Relaxed structures from a DFT study of Se on N's site in Si3N4 (P31c)

They can include metastable forms and reference structures, such as a clean host or a free molecule. Learned potentials proposed many of the starting structures, and made any amorphous part.

A periodic cell (N47SeSi36, charge -2, net moment 1 μB), relaxed in HSE06:
84
Lattice="3.8763 -6.7139 5.6197 -7.7525 0 5.6197 -3.8763 -6.7139 -5.6197" pbc="T T T"
N -3.851 -6.725 -3.972
N -6.332 -6.639 -2.618
N -2.557 -4.611 -2.585
N -2.641 -8.818 -2.485
N -5.3 -9.055 -1.414
N -1.356 -11.15 -1.349
N -8.808 -6.45 -1.259
N -1.005 -6.39 -1.261
N -5.549 -4.371 -1.252
N -1.137 -2.619 -1.28
N -3.885 -6.664 -1.203
Si -5.5 -6.115 -1.176
Si -2.552 -5.594 -1.156
Si -3.621 -8.442 -1.002
Si -6.204 -9.562 -0.013
Si -7.988 -7.262 0.027
Si -0.23 -7.266 0.027
Si -5.21 -3.252 0.006
Si -2.294 -2.874 -0.008
Se -3.59 -10.487 0.102
Si -1.377 -10.013 0.102
N -6.348 -6.712 0.214
N -2.662 -4.556 0.214
Si -2.539 -7.917 1.394
N -1.027 -6.942 1.526
N -5.011 -4.066 1.541
N -1.672 -2.293 1.5
N -1.063 -10.848 1.627
N -5.695 -8.993 1.589
Si -5.505 -7.269 1.638
N -8.785 -7.01 1.561
N -3.881 -6.704 1.648
Si -3.547 -5.025 1.638
Si -1.616 -0.559 1.64
Si 0.377 -11.749 1.666
Si -10.307 -7.858 1.71
N -7.724 -4.462 2.491
N 0.014 -4.414 2.604
N -3.89 -11.186 2.706
Si -2.286 -10.526 2.82
Si -5.239 -10.118 2.841
Si -7.972 -6.144 2.826
Si -0.235 -6.118 2.818
Si -6.155 -3.818 2.815
Si -9.069 -3.431 2.81
Si -1.372 -3.367 2.831
Si -4.109 -12.87 2.852
N -2.697 -8.841 2.938
Si 1.618 -3.796 2.921
N -6.474 -11.329 3.018
N 1.419 -6.669 3.026
N -6.324 -6.648 3.025
N -2.61 -4.59 3.014
N -6.53 -2.131 3.023
N -1.054 -6.437 4.333
N -5.047 -9.277 4.358
Si -3.542 -8.391 4.393
Si 2.305 -6.125 4.428
Si -2.562 -5.577 4.44
N -5.569 -4.387 4.359
Si -6.441 -12.301 4.457
N -3.875 -6.696 4.45
Si -5.504 -6.126 4.454
Si -7.409 -1.716 4.474
N -7.757 -8.95 5.35
N 0.014 -8.927 5.314
N -3.925 -2.226 5.353
Si -6.184 -9.586 5.634
Si -0.204 -7.234 5.614
Si -5.239 -3.278 5.66
N -2.614 -8.796 5.81
N -6.32 -6.74 5.834
N 1.459 -6.742 5.807
N -2.736 -4.55 5.813
N -6.493 -11.29 5.852
N -6.522 -2.133 5.886
N -5.547 -9.015 7.165
N -1.018 -6.991 7.154
N -5.058 -4.087 7.183
Si -2.553 -7.819 7.251
Si -5.509 -7.276 7.267
N -3.873 -6.699 7.272
Si -3.576 -4.987 7.273
N -3.841 -6.749 10.084

A periodic cell (N47SeSi36, charge -3), relaxed in HSE06:
84
Lattice="3.8763 -6.7139 5.6197 -7.7525 0 5.6197 -3.8763 -6.7139 -5.6197" pbc="T T T"
N -3.841 -6.737 -3.988
N -6.336 -6.624 -2.633
N -2.55 -4.599 -2.597
N -2.648 -8.812 -2.47
N -5.311 -8.99 -1.449
N -1.393 -11.124 -1.31
N -3.896 -6.61 -1.254
N -8.81 -6.482 -1.262
N -1.006 -6.392 -1.272
N -5.567 -4.355 -1.255
N -1.125 -2.618 -1.281
Si -5.505 -6.098 -1.187
Si -2.552 -5.58 -1.166
Si -3.651 -8.401 -0.965
Si -6.094 -9.614 0.003
Si -7.967 -7.294 0.023
Si -0.213 -7.274 0.013
Si -5.21 -3.247 -0.002
Si -2.289 -2.866 -0.012
Se -3.716 -10.594 0.074
Si -1.404 -9.939 0.157
N -6.345 -6.699 0.209
N -2.653 -4.546 0.209
Si -2.582 -8.023 1.266
N -1.048 -6.966 1.484
N -5.002 -4.05 1.537
N -1.667 -2.294 1.494
N -1.074 -10.883 1.627
N -5.703 -8.981 1.621
Si -5.493 -7.259 1.63
N -8.774 -7.019 1.557
N -3.881 -6.691 1.645
Si -3.539 -5.029 1.634
Si -1.611 -0.561 1.638
Si 0.375 -11.757 1.66
Si -10.296 -7.867 1.717
N -7.716 -4.459 2.488
N 0.004 -4.42 2.586
N -3.907 -11.196 2.736
Si -4.115 -12.877 2.849
Si -2.301 -10.536 2.804
Si -7.967 -6.145 2.819
Si -0.261 -6.133 2.779
Si -6.145 -3.816 2.814
Si -9.058 -3.426 2.806
Si -1.364 -3.353 2.838
Si -5.24 -10.115 2.852
N -2.728 -8.859 2.891
Si 1.6 -3.788 2.944
N -6.478 -11.333 3.024
N 1.411 -6.659 3.02
N -6.32 -6.639 3.023
N -2.606 -4.582 3.015
N -6.529 -2.128 3.014
N -1.067 -6.462 4.307
N -5.035 -9.283 4.367
Si -3.537 -8.393 4.361
N -3.877 -6.703 4.438
Si -5.498 -6.121 4.448
Si 2.294 -6.105 4.433
Si -2.567 -5.585 4.431
N -5.559 -4.382 4.358
Si -6.433 -12.31 4.461
Si -7.398 -1.71 4.473
N -7.718 -8.954 5.337
N 0.017 -8.925 5.305
N -3.866 -2.253 5.374
Si -6.169 -9.596 5.635
Si -0.202 -7.228 5.599
Si -5.197 -3.279 5.668
N -2.609 -8.785 5.792
N 1.466 -6.766 5.799
N -6.311 -6.725 5.832
N -2.781 -4.579 5.809
N -6.472 -11.302 5.856
N -6.492 -2.128 5.875
N -1.02 -6.993 7.142
N -5.537 -9.011 7.165
Si -2.556 -7.817 7.238
N -5.065 -4.085 7.203
Si -5.511 -7.272 7.267
N -3.877 -6.703 7.277
Si -3.588 -4.989 7.281
N -3.849 -6.742 10.078

A periodic cell (N47SeSi36, charge -4, net moment 1 μB), relaxed in HSE06:
84
Lattice="3.8763 -6.7139 5.6197 -7.7525 0 5.6197 -3.8763 -6.7139 -5.6197" pbc="T T T"
N -3.839 -6.732 -4.004
N -2.685 -8.843 -2.571
N -6.328 -6.622 -2.635
N -2.56 -4.593 -2.604
N -5.268 -8.966 -1.452
N -1.421 -11.123 -1.332
N -3.87 -6.622 -1.251
N -8.8 -6.477 -1.264
N -0.999 -6.372 -1.283
N -1.127 -2.619 -1.283
Si -5.479 -6.116 -1.189
Si -2.551 -5.576 -1.169
N -5.546 -4.366 -1.245
Si -3.544 -8.428 -0.943
Se -3.79 -10.697 0.032
Si -6.021 -9.634 0.003
Si -7.948 -7.301 0.015
Si -0.241 -7.275 0.009
Si -5.21 -3.247 0.004
Si -2.291 -2.861 -0.008
Si -1.504 -9.862 0.151
N -6.331 -6.695 0.21
N -2.652 -4.542 0.209
Si -2.621 -8.083 1.317
N -8.767 -7.015 1.542
N -1.073 -6.975 1.478
N -4.994 -4.043 1.544
N -1.663 -2.293 1.493
N -1.101 -10.88 1.612
N -5.695 -8.979 1.638
Si -5.481 -7.26 1.632
Si -3.529 -5.025 1.644
Si -1.605 -0.562 1.637
Si 0.349 -11.745 1.652
Si -10.296 -7.869 1.679
N -3.883 -6.676 1.679
N -7.717 -4.452 2.478
N -0.002 -4.444 2.532
N -3.888 -11.171 2.766
Si -2.283 -10.501 2.824
Si -7.967 -6.142 2.807
Si -0.279 -6.148 2.765
Si -6.144 -3.814 2.81
Si -9.065 -3.426 2.803
Si -1.335 -3.345 2.847
Si -4.101 -12.854 2.851
Si -5.233 -10.107 2.867
Si 1.588 -3.801 2.908
N -6.469 -11.336 3.02
N -2.699 -8.836 3.013
N 1.397 -6.674 3.018
N -6.324 -6.635 3.02
N -2.597 -4.57 3.023
N -6.525 -2.127 3.018
N -1.082 -6.481 4.299
N -5.054 -9.278 4.39
Si -3.55 -8.394 4.424
Si 2.285 -6.095 4.423
Si -2.571 -5.586 4.43
N -5.557 -4.38 4.35
Si -6.431 -12.309 4.461
N -3.889 -6.702 4.465
Si -5.507 -6.12 4.451
Si -7.399 -1.706 4.464
N 0.013 -8.919 5.313
N -7.741 -8.95 5.352
N -3.826 -2.257 5.37
Si -6.2 -9.593 5.643
Si -0.203 -7.218 5.599
Si -5.165 -3.276 5.65
N -2.618 -8.798 5.84
N 1.472 -6.778 5.791
N -6.328 -6.723 5.832
N -2.797 -4.585 5.804
N -6.461 -2.117 5.834
N -6.481 -11.301 5.855
N -1.015 -6.98 7.149
N -5.545 -9.01 7.168
N -5.062 -4.095 7.181
Si -2.55 -7.809 7.256
Si -5.522 -7.271 7.263
N -3.882 -6.706 7.286
Si -3.587 -4.991 7.277
N -3.851 -6.738 10.07

A periodic cell (N47SeSi36, charge -5), relaxed in HSE06:
84
Lattice="3.8763 -6.7139 5.6197 -7.7525 0 5.6197 -3.8763 -6.7139 -5.6197" pbc="T T T"
N -3.833 -6.728 -4.017
N -2.72 -8.876 -2.664
N -6.318 -6.622 -2.635
N -2.566 -4.59 -2.611
N -1.445 -11.137 -1.375
N -5.218 -8.966 -1.439
N -8.792 -6.473 -1.268
N -0.997 -6.358 -1.285
N -5.517 -4.368 -1.254
N -1.129 -2.619 -1.284
N -3.839 -6.64 -1.23
Si -5.447 -6.125 -1.19
Si -2.551 -5.57 -1.169
Si -3.435 -8.479 -0.896
Si -5.968 -9.653 0.005
Si -7.931 -7.302 0.007
Si -0.263 -7.28 0.012
Si -5.208 -3.244 -0.003
Si -2.293 -2.851 -0.001
Se -3.861 -10.812 0.052
Si -1.598 -9.778 0.109
N -6.32 -6.687 0.209
N -2.654 -4.531 0.21
Si -2.677 -8.117 1.397
N -8.762 -7.011 1.529
N -1.099 -6.98 1.478
N -4.991 -4.027 1.542
N -1.657 -2.293 1.499
Si 0.331 -11.736 1.64
N -1.115 -10.879 1.584
Si -10.294 -7.872 1.644
Si -5.476 -7.256 1.634
Si -1.595 -0.563 1.636
N -5.699 -8.977 1.65
N -3.901 -6.641 1.739
Si -3.527 -5.009 1.657
N -7.72 -4.451 2.473
N -0.006 -4.47 2.498
N -3.868 -11.147 2.806
Si -2.265 -10.463 2.809
Si -0.293 -6.164 2.758
Si -7.971 -6.143 2.803
Si -6.146 -3.813 2.801
Si -9.07 -3.427 2.8
Si -4.085 -12.833 2.852
Si -5.228 -10.102 2.874
Si 1.581 -3.814 2.868
Si -1.301 -3.341 2.861
N -6.461 -11.339 3.013
N 1.381 -6.703 3.016
N -6.335 -6.639 3.022
N -2.589 -4.556 3.029
N -6.527 -2.129 3.018
N -2.67 -8.809 3.109
N -1.097 -6.5 4.293
N -5.556 -4.38 4.336
N -5.067 -9.271 4.402
Si 2.276 -6.093 4.408
Si -2.575 -5.582 4.428
Si -6.428 -12.31 4.457
Si -3.564 -8.391 4.474
N -3.899 -6.698 4.492
Si -5.516 -6.12 4.451
Si -7.401 -1.703 4.454
N 0.01 -8.906 5.321
N -7.75 -8.945 5.361
N -3.796 -2.256 5.361
Si -6.22 -9.592 5.646
Si -0.202 -7.2 5.603
Si -5.139 -3.274 5.628
N -6.481 -11.302 5.849
N 1.484 -6.792 5.784
N -6.342 -6.718 5.833
N -2.821 -4.586 5.797
N -6.436 -2.108 5.794
N -2.625 -8.806 5.874
N -5.546 -9.012 7.166
N -1.011 -6.974 7.159
N -5.063 -4.107 7.151
Si -2.545 -7.804 7.271
Si -5.531 -7.273 7.259
N -3.886 -6.709 7.295
Si -3.591 -4.993 7.272
N -3.852 -6.737 10.063

A periodic cell (N47SeSi36, charge +1), relaxed in DD-RSH-CAM:
84
Lattice="3.8763 -6.7139 5.6197 -7.7525 0 5.6197 -3.8763 -6.7139 -5.6197" pbc="T T T"
N -3.871 -6.753 -3.978
N -2.68 -8.854 -2.662
N -6.327 -6.645 -2.611
N -2.559 -4.633 -2.597
N -1.538 -11.195 -1.362
N -5.194 -9.239 -1.409
Si -3.739 -8.327 -1.444
N -8.783 -6.367 -1.263
N -1.035 -6.433 -1.261
N -1.167 -2.617 -1.286
N -3.9 -6.66 -1.204
Si -5.534 -6.096 -1.166
Si -2.543 -5.587 -1.156
N -5.568 -4.377 -1.242
Si -0.975 -10.26 -0.028
Si -6.227 -9.564 -0.03
Si -0.213 -7.254 0.018
Si -7.982 -7.245 -0.001
Si -5.229 -3.25 0.024
Si -2.321 -2.877 -0.021
N -6.33 -6.743 0.209
N -2.692 -4.564 0.206
Se -2.971 -9.295 0.348
N -5.606 -9.019 1.529
N -8.792 -6.992 1.522
N -1.019 -6.988 1.549
N -5.039 -4.083 1.537
N -1.696 -2.313 1.498
N -1.092 -10.875 1.607
Si -10.297 -7.848 1.581
Si -5.522 -7.288 1.645
Si -3.583 -4.994 1.633
Si -1.646 -0.575 1.623
Si 0.348 -11.787 1.704
N -3.89 -6.691 1.678
Si -2.531 -7.72 1.864
N -7.737 -4.483 2.518
N -3.861 -11.152 2.551
N 0.01 -4.462 2.562
Si -4.098 -12.837 2.818
Si -5.231 -10.14 2.814
Si -7.982 -6.162 2.822
Si -0.204 -6.144 2.838
Si -6.173 -3.827 2.814
Si 1.599 -3.835 2.806
Si -1.389 -3.455 2.758
Si -9.068 -3.441 2.814
Si -2.277 -10.526 2.852
N -6.488 -11.317 3.004
N -6.339 -6.688 3.029
N 1.417 -6.715 3.01
N -2.62 -4.636 2.998
N -6.547 -2.146 3.027
N -2.609 -8.827 3.148
N -1.034 -6.403 4.349
N -5.553 -4.406 4.336
Si -6.456 -12.311 4.42
N -5.024 -9.33 4.352
Si 2.269 -6.198 4.414
Si -5.504 -6.135 4.447
Si -7.435 -1.725 4.443
Si -3.558 -8.411 4.522
N -3.873 -6.713 4.47
Si -2.563 -5.582 4.451
N -7.712 -8.926 5.328
N -0.012 -8.935 5.322
N -3.911 -2.212 5.316
Si -6.143 -9.564 5.63
Si -0.228 -7.254 5.63
Si -5.226 -3.279 5.607
N -6.723 -11.239 5.784
N -6.322 -6.745 5.834
N 1.425 -6.738 5.812
N -2.683 -4.542 5.809
N -6.502 -2.13 5.81
N -2.624 -8.813 5.887
N -5.036 -4.093 7.134
N -5.529 -9.034 7.154
N -1.023 -6.987 7.164
Si -3.56 -4.998 7.244
Si -2.548 -7.817 7.291
Si -5.492 -7.291 7.254
N -3.869 -6.699 7.271
N -3.858 -6.749 10.07

A periodic cell (N47SeSi36, net moment 1 μB), relaxed in DD-RSH-CAM:
84
Lattice="3.8763 -6.7139 5.6197 -7.7525 0 5.6197 -3.8763 -6.7139 -5.6197" pbc="T T T"
N -3.786 -6.73 -4.024
N -2.609 -8.86 -2.667
N -6.321 -6.626 -2.575
N -2.548 -4.626 -2.591
Si -3.927 -8.244 -1.718
N -1.536 -11.211 -1.329
N -8.757 -6.384 -1.259
N -1.018 -6.431 -1.25
N -1.144 -2.628 -1.276
N -3.909 -6.615 -1.173
Si -2.54 -5.596 -1.155
N -5.586 -4.349 -1.24
Si -5.53 -6.059 -1.143
Si -1.071 -10.2 -0.017
Si -6.217 -9.614 -0.001
Si -7.95 -7.26 0.002
Si -0.207 -7.266 0.032
Si -5.217 -3.244 0.027
Si -2.312 -2.894 -0.017
Se -2.997 -9.168 0.246
N -6.314 -6.736 0.227
N -2.683 -4.578 0.209
N -5.616 -9.031 1.549
N -8.74 -7.005 1.528
N -5.023 -4.084 1.542
N -1.708 -2.39 1.508
N -1.077 -10.859 1.597
Si -10.241 -7.853 1.58
N -0.998 -6.997 1.573
Si -3.575 -5.014 1.634
Si 0.379 -11.771 1.682
Si -5.514 -7.301 1.655
N -3.892 -6.698 1.697
Si -2.525 -7.727 1.842
Si -1.529 -0.673 1.776
N -3.857 -11.152 2.536
N -7.717 -4.492 2.529
N 0.032 -4.487 2.576
Si -4.077 -12.838 2.824
Si -2.274 -10.519 2.83
Si -5.223 -10.148 2.823
Si -7.96 -6.172 2.835
Si -6.154 -3.837 2.825
Si 1.613 -3.836 2.831
Si -1.392 -3.516 2.774
Si -9.051 -3.45 2.823
Si -0.177 -6.164 2.869
N -6.474 -11.331 3.022
N -6.32 -6.699 3.048
N -2.61 -4.703 3.005
N -6.529 -2.158 3.033
N -2.607 -8.826 3.136
N 1.443 -6.735 3.053
N -5.535 -4.42 4.348
N -1.333 -2.651 4.255
Si -6.426 -12.319 4.445
N -5.013 -9.336 4.359
N -0.994 -6.412 4.39
Si -3.546 -8.425 4.521
N -3.86 -6.733 4.491
Si 2.291 -6.219 4.479
Si -5.488 -6.15 4.467
Si -2.54 -5.616 4.476
Si -7.414 -1.731 4.452
N -7.702 -8.942 5.343
N 0.003 -8.942 5.324
N -3.891 -2.233 5.34
Si -6.132 -9.584 5.64
Si -5.208 -3.296 5.625
Si -0.162 -7.261 5.672
N -6.618 -11.256 5.806
N -2.691 -4.583 5.837
N -6.473 -2.139 5.809
N -2.615 -8.818 5.894
N -6.31 -6.756 5.856
N 1.497 -6.796 5.89
N -5.515 -9.042 7.164
N -1.003 -7.003 7.182
N -5.028 -4.119 7.151
Si -2.531 -7.827 7.299
Si -5.482 -7.305 7.282
N -3.858 -6.72 7.292
Si -3.557 -5.023 7.272
N -3.829 -6.756 10.074

A periodic cell (N47SeSi36, charge -1), relaxed in DD-RSH-CAM:
84
Lattice="3.8763 -6.7139 5.6197 -7.7525 0 5.6197 -3.8763 -6.7139 -5.6197" pbc="T T T"
N -3.752 -6.691 -4.117
N -2.607 -8.831 -2.683
N -6.357 -6.575 -2.589
N -2.56 -4.613 -2.618
Si -4.078 -8.183 -1.926
N -1.56 -11.191 -1.336
N -8.776 -6.372 -1.283
N -1.031 -6.414 -1.274
N -5.622 -4.322 -1.261
N -1.161 -2.62 -1.298
N -3.939 -6.603 -1.195
Si -5.552 -6.031 -1.166
Si -2.572 -5.601 -1.191
Si -2.353 -2.891 -0.053
Si -1.131 -10.161 -0.025
Si -6.224 -9.617 -0.023
Si -0.23 -7.254 0.013
Si -7.955 -7.246 -0.028
Si -5.241 -3.224 0.002
Se -3.018 -9.095 0.192
N -6.328 -6.713 0.208
N -2.721 -4.579 0.166
N -5.645 -9.016 1.531
N -8.725 -7 1.505
N -5.038 -4.067 1.52
N -1.794 -2.437 1.475
Si 0.376 -11.752 1.639
N -1.083 -10.838 1.577
Si -10.235 -7.83 1.558
Si -5.531 -7.287 1.63
N -1.008 -6.979 1.56
Si -3.593 -5.008 1.603
N -3.913 -6.689 1.683
Si -2.538 -7.718 1.818
Si -1.447 -0.763 1.912
N -3.885 -11.123 2.504
N -7.728 -4.478 2.509
N 0.02 -4.475 2.548
Si -4.096 -12.813 2.797
Si -2.295 -10.502 2.796
Si -5.248 -10.128 2.801
Si -7.97 -6.159 2.814
Si -6.168 -3.821 2.805
Si 1.591 -3.802 2.823
Si -1.422 -3.526 2.752
Si -9.066 -3.438 2.802
Si -0.186 -6.147 2.857
N -6.495 -11.315 3.003
N -6.331 -6.683 3.03
N 1.431 -6.719 3.039
N -2.629 -4.72 2.98
N -6.547 -2.144 3.014
N -2.621 -8.808 3.123
N -5.034 -9.312 4.335
N -5.548 -4.406 4.329
N -1.327 -2.71 4.261
Si -6.442 -12.304 4.43
N -1.002 -6.395 4.379
Si -5.502 -6.137 4.449
Si -7.434 -1.711 4.435
Si -3.562 -8.412 4.502
N -3.877 -6.723 4.479
Si 2.269 -6.208 4.489
Si -2.551 -5.612 4.46
N -7.721 -8.93 5.328
N -0.03 -8.927 5.278
N -3.898 -2.223 5.314
Si -6.151 -9.567 5.618
Si -5.218 -3.281 5.607
Si -0.146 -7.245 5.66
N -6.591 -11.236 5.785
N -6.328 -6.744 5.836
N -2.721 -4.58 5.821
N -6.479 -2.121 5.782
N -2.644 -8.808 5.882
N 1.499 -6.806 5.887
N -5.531 -9.025 7.145
N -5.048 -4.101 7.137
N -1.021 -6.99 7.16
Si -2.547 -7.81 7.279
Si -5.501 -7.288 7.269
N -3.877 -6.707 7.271
Si -3.582 -5.01 7.258
N -3.846 -6.738 10.033

A periodic cell (N47SeSi36, charge -2, net moment 1 μB), relaxed in DD-RSH-CAM:
84
Lattice="3.8763 -6.7139 5.6197 -7.7525 0 5.6197 -3.8763 -6.7139 -5.6197" pbc="T T T"
N -3.851 -6.726 -3.977
N -6.329 -6.631 -2.622
N -2.551 -4.621 -2.589
N -2.652 -8.819 -2.504
N -1.36 -11.153 -1.351
N -5.3 -9.068 -1.412
N -8.804 -6.447 -1.258
N -1.006 -6.394 -1.258
N -5.554 -4.367 -1.252
N -1.141 -2.619 -1.277
N -3.89 -6.661 -1.211
Si -5.502 -6.11 -1.178
Si -2.554 -5.598 -1.157
Si -3.628 -8.438 -1.023
Si -6.209 -9.561 -0.01
Si -7.987 -7.262 0.028
Si -0.234 -7.271 0.034
Si -5.213 -3.25 0.007
Si -2.297 -2.873 -0.004
Se -3.582 -10.48 0.102
Si -1.369 -10.021 0.105
N -6.345 -6.723 0.208
N -2.675 -4.554 0.207
Si -2.529 -7.9 1.411
N -1.014 -6.932 1.537
N -5.017 -4.065 1.542
N -1.673 -2.296 1.503
N -1.063 -10.851 1.63
N -5.69 -8.994 1.588
Si -5.504 -7.269 1.636
N -8.783 -7.006 1.561
N -3.883 -6.701 1.648
Si -3.552 -5.024 1.635
Si -1.616 -0.56 1.638
Si 0.374 -11.751 1.668
Si -10.306 -7.855 1.698
N -7.725 -4.462 2.509
N 0.015 -4.411 2.615
N -3.887 -11.186 2.707
Si -2.29 -10.521 2.82
Si -5.235 -10.121 2.842
Si -7.972 -6.144 2.831
Si -0.226 -6.111 2.828
Si -6.158 -3.819 2.818
Si -9.069 -3.433 2.815
Si -1.375 -3.373 2.83
Si -4.107 -12.866 2.852
N -2.702 -8.838 2.943
Si 1.618 -3.794 2.919
N -6.468 -11.333 3.011
N 1.427 -6.662 3.019
N -6.322 -6.641 3.021
N -2.607 -4.6 3.007
N -6.541 -2.135 3.018
N -1.05 -6.433 4.339
N -5.047 -9.282 4.36
Si -3.545 -8.391 4.398
N -3.874 -6.697 4.448
Si 2.308 -6.128 4.426
Si -2.562 -5.578 4.439
N -5.568 -4.388 4.361
Si -6.439 -12.301 4.453
Si -5.503 -6.127 4.452
Si -7.413 -1.714 4.469
N 0.012 -8.928 5.329
N -7.757 -8.954 5.364
N -3.925 -2.225 5.365
Si -6.183 -9.588 5.637
Si -0.203 -7.235 5.619
Si -5.237 -3.276 5.661
N -6.507 -11.289 5.847
N -2.609 -8.789 5.81
N -6.32 -6.752 5.826
N 1.462 -6.753 5.802
N -2.743 -4.548 5.808
N -6.514 -2.125 5.873
N -5.546 -9.018 7.168
N -1.017 -6.992 7.157
N -5.055 -4.087 7.182
Si -2.553 -7.816 7.252
Si -5.508 -7.279 7.261
N -3.874 -6.7 7.269
Si -3.575 -4.989 7.27
N -3.84 -6.747 10.078

A periodic cell (N47SeSi36, charge -3), relaxed in DD-RSH-CAM:
84
Lattice="3.8763 -6.7139 5.6197 -7.7525 0 5.6197 -3.8763 -6.7139 -5.6197" pbc="T T T"
N -3.841 -6.736 -3.992
N -6.332 -6.617 -2.637
N -2.543 -4.608 -2.6
N -2.66 -8.814 -2.487
N -5.312 -9.003 -1.448
N -1.399 -11.126 -1.31
N -3.901 -6.611 -1.259
N -8.806 -6.478 -1.261
N -1.006 -6.396 -1.268
N -5.571 -4.352 -1.255
N -1.129 -2.618 -1.278
Si -5.506 -6.094 -1.189
Si -2.555 -5.584 -1.167
Si -3.656 -8.4 -0.978
Si -6.1 -9.614 0.005
Si -7.967 -7.293 0.025
Si -0.214 -7.277 0.019
Si -5.212 -3.245 0
Si -2.293 -2.866 -0.007
Se -3.709 -10.596 0.077
Si -1.401 -9.94 0.163
N -6.342 -6.709 0.204
N -2.665 -4.545 0.202
Si -2.573 -8.013 1.276
N -1.036 -6.958 1.492
N -5.008 -4.05 1.538
N -1.669 -2.295 1.496
N -1.073 -10.883 1.63
N -5.699 -8.982 1.62
Si -5.494 -7.26 1.63
N -8.772 -7.014 1.558
N -3.884 -6.69 1.642
Si -3.544 -5.03 1.631
Si -1.61 -0.561 1.636
Si 0.373 -11.758 1.662
Si -10.296 -7.864 1.707
N -7.717 -4.459 2.506
N 0.006 -4.416 2.595
N -3.904 -11.196 2.741
Si -2.304 -10.532 2.805
Si -7.968 -6.144 2.824
Si -0.253 -6.127 2.788
Si -6.147 -3.816 2.817
Si -9.059 -3.428 2.811
Si -1.367 -3.359 2.836
Si -4.112 -12.873 2.85
Si -5.236 -10.118 2.852
N -2.734 -8.857 2.894
Si 1.6 -3.786 2.943
N -6.472 -11.337 3.017
N 1.419 -6.652 3.013
N -6.319 -6.631 3.019
N -2.602 -4.592 3.007
N -6.539 -2.131 3.009
N -1.063 -6.46 4.312
N -5.035 -9.287 4.368
Si -3.539 -8.394 4.365
N -3.876 -6.704 4.435
Si -5.495 -6.121 4.446
Si 2.295 -6.106 4.431
Si -2.566 -5.586 4.429
N -5.557 -4.381 4.359
Si -6.432 -12.309 4.457
Si -7.402 -1.707 4.469
N 0.015 -8.925 5.32
N -7.717 -8.956 5.353
N -3.867 -2.251 5.386
Si -6.168 -9.596 5.638
Si -0.201 -7.23 5.604
Si -5.196 -3.278 5.668
N -2.605 -8.78 5.791
N 1.47 -6.776 5.793
N -6.309 -6.736 5.824
N -2.786 -4.577 5.803
N -6.486 -11.3 5.851
N -6.485 -2.121 5.864
N -1.018 -6.994 7.147
N -5.535 -9.014 7.168
Si -2.555 -7.816 7.238
N -5.062 -4.084 7.202
Si -5.509 -7.274 7.261
N -3.877 -6.704 7.272
Si -3.587 -4.991 7.277
N -3.847 -6.74 10.073

A periodic cell (N47SeSi36, charge -4, net moment 1 μB), relaxed in DD-RSH-CAM:
84
Lattice="3.8763 -6.7139 5.6197 -7.7525 0 5.6197 -3.8763 -6.7139 -5.6197" pbc="T T T"
N -3.84 -6.731 -4.008
N -2.694 -8.846 -2.587
N -6.325 -6.617 -2.639
N -2.554 -4.6 -2.61
N -5.268 -8.981 -1.452
N -1.429 -11.127 -1.335
N -3.874 -6.618 -1.256
N -8.798 -6.474 -1.261
N -1 -6.374 -1.279
N -1.13 -2.618 -1.28
Si -5.48 -6.112 -1.19
Si -2.553 -5.577 -1.172
N -5.549 -4.362 -1.241
Si -3.548 -8.426 -0.959
Se -3.787 -10.694 0.042
Si -6.026 -9.632 0.007
Si -7.947 -7.3 0.018
Si -0.237 -7.276 0.014
Si -5.21 -3.244 0.008
Si -2.294 -2.861 -0.005
Si -1.497 -9.862 0.155
N -6.328 -6.705 0.206
N -2.665 -4.539 0.202
Si -2.615 -8.075 1.329
N -8.766 -7.012 1.544
N -1.063 -6.969 1.482
N -4.999 -4.042 1.546
N -1.665 -2.294 1.494
N -1.101 -10.879 1.617
N -5.691 -8.979 1.64
Si -5.482 -7.259 1.632
Si -3.534 -5.024 1.642
Si -1.604 -0.562 1.633
Si 0.346 -11.745 1.651
Si -10.297 -7.865 1.67
N -3.887 -6.673 1.675
N -7.718 -4.453 2.496
N -0.001 -4.444 2.542
N -3.888 -11.174 2.774
Si -2.288 -10.504 2.828
Si -7.968 -6.141 2.813
Si -0.272 -6.144 2.77
Si -6.147 -3.814 2.813
Si -9.065 -3.428 2.808
Si -1.337 -3.351 2.844
Si -4.098 -12.853 2.854
Si -5.23 -10.11 2.868
Si 1.588 -3.801 2.905
N -6.465 -11.341 3.013
N -2.709 -8.842 3.016
N 1.403 -6.668 3.011
N -6.323 -6.627 3.017
N -2.593 -4.58 3.016
N -6.535 -2.129 3.013
N -1.077 -6.479 4.301
N -5.055 -9.282 4.392
Si -3.554 -8.395 4.426
Si -5.505 -6.12 4.448
Si 2.286 -6.097 4.42
Si -2.57 -5.588 4.428
N -5.555 -4.379 4.35
Si -6.43 -12.309 4.457
N -3.888 -6.702 4.46
Si -7.402 -1.704 4.46
N 0.011 -8.918 5.327
N -7.737 -8.949 5.367
N -3.827 -2.255 5.383
Si -6.199 -9.594 5.646
Si -0.203 -7.219 5.603
Si -5.165 -3.274 5.65
N -6.492 -11.3 5.849
N -2.613 -8.791 5.837
N 1.475 -6.787 5.785
N -6.322 -6.733 5.825
N -2.8 -4.582 5.798
N -6.455 -2.109 5.824
N -5.542 -9.013 7.17
N -1.013 -6.982 7.153
N -5.059 -4.095 7.178
Si -2.549 -7.808 7.255
Si -5.518 -7.273 7.26
N -3.88 -6.706 7.281
Si -3.586 -4.992 7.271
N -3.85 -6.737 10.065
